Mn3SbO4F3 (R3)

The starting structure is that of Sn3PO4F3 (R3), with Sn replaced by Mn, and P replaced by Sb.

Method
VASP relaxed the atoms and the lattice in PBE+U, with PBE PAW potentials (O, F, Mn_pv, Sb), a 520 eV cutoff, Gaussian smearing of 0.05 eV, U = 3.9 eV on Mn d and 3×3×3 k-points along the computed cell's own vectors. r2SCAN was run once at that geometry, with no U, from the same starting spins. The spins are collinear and spin–orbit coupling is left out, so no moment has an orbital part. An atom's moment is the part within a sphere round it, so the atoms' moments needn't add up to the cell's. In a test, such moments on V to Ni lay typically 0.2 to 0.4 μB from measured ordered moments. In a test, a search of spin orders like the one below ended with antiparallel spins for three in four known antiferromagnets, and with parallel ones for seven in eight ferromagnets.

Computing times, on virtual CPUs of a shared Intel Xeon server
Method | k-points | Work | Runs | Total CPU time
PBE+U (VASP) | 3×3×3 | 1 cell of 22 atoms, relaxed | 8 | 9.5 h
r2SCAN (VASP) | 3×3×3 | 1 cell of 22 atoms, fixed geometry | 1 | 2.2 h
A total includes any relaxation, mostly from another method's geometry, and further runs for band edges, spin states, other properties or references, whose cells and meshes can differ.

A machine-learned potential finds that the relaxed structure, once disturbed, distorts and gains about 19 meV per atom or more. The atoms moved far, or the cell changed much in shape, as it relaxed. So its bonds may not be those of the starting structure. The relaxed crystal lies within 0.1 Å of the higher symmetry R32. In a test of crystals so near a higher symmetry, about one in twenty had stopped over 1 meV per atom short of its minimum. The PBE+U formation energy is against the pure elements, each relaxed by the same method but with no U on Mn. It includes the fitted corrections of Wang et al. (2021) that the Materials Project uses: −0.687 eV for each O, −0.462 eV for each F and −1.668 eV for each Mn. In a test on known compounds, such values lay typically 0.05 eV per atom from measured enthalpies, and over 0.18 in one case of ten. It doesn't show whether the crystal is stable against other compounds.

Structure
The crystal is trigonal (R3). Its 22-atom cell in fractional coordinates:
a, b, c = 7.765, 8.672, 8.672 Å; α, β, γ = 117.81°, 81.42°, 81.42°
O 0.7593 0 0
O 0.9437 0.2604 0.1333
O 0.5739 0.8729 0.7396
O 0.5104 0.8667 0.1271
O 0.2593 0 0
O 0.4437 0.2604 0.1333
O 0.0739 0.8729 0.7396
O 0.0104 0.8667 0.1271
F 0.008 0.5581 0.4454
F 0.7307 0.5546 0.1126
F 0.787 0.8874 0.4419
F 0.508 0.5581 0.4454
F 0.2307 0.5546 0.1126
F 0.287 0.8874 0.4419
Mn 0.6641 0.3793 0.1923
Mn 0.7602 0.8077 0.187
Mn 0.8537 0.813 0.6207
Mn 0.1641 0.3793 0.1923
Mn 0.2602 0.8077 0.187
Mn 0.3537 0.813 0.6207
Sb 0.5093 0 0
Sb 0.0093 0 0

Spin moments in μB, in the same order of atoms:
PBE+U: 0.00 0.00 0.00 0.00 0.00 0.00 0.00 0.00 0.00 0.00 0.00 0.00 0.00 0.00 4.62 −4.62 4.62 −4.62 4.62 −4.62 0.00 0.00
r2SCAN: 0.00 0.00 0.00 0.00 0.00 0.00 0.00 0.00 0.00 0.00 0.00 0.00 0.00 0.00 4.54 −4.54 4.54 −4.54 4.54 −4.54 0.00 0.00

Results
Property | Method and value
Net spin moment of the 22-atom cell | PBE+U gives 0.00 μB, r2SCAN gives 0.00 μB
Formation energy | PBE+U gives −2.253 eV/atom
Volume | PBE+U gives 22.47 Å³ per atom

In PBE+U the state given has antiparallel spins that cancel, and a gap at the computed k-points. Its spins started with sizes of 5 μB on Mn. The cell was doubled to hold this order. The crystal was first relaxed from a start with parallel spins, and two other patterns of signs were then tried at that geometry. The lower lay 17 meV per atom of Mn below the first state, so it was relaxed in its turn and is the one given. The first had parallel spins, with a net moment of 30.00 μB for this cell. An order that wasn't tried may lie lower. The relaxation kept the symmetry of the atoms and their starting spins. Any distortions of under 0.02 Å were then averaged out.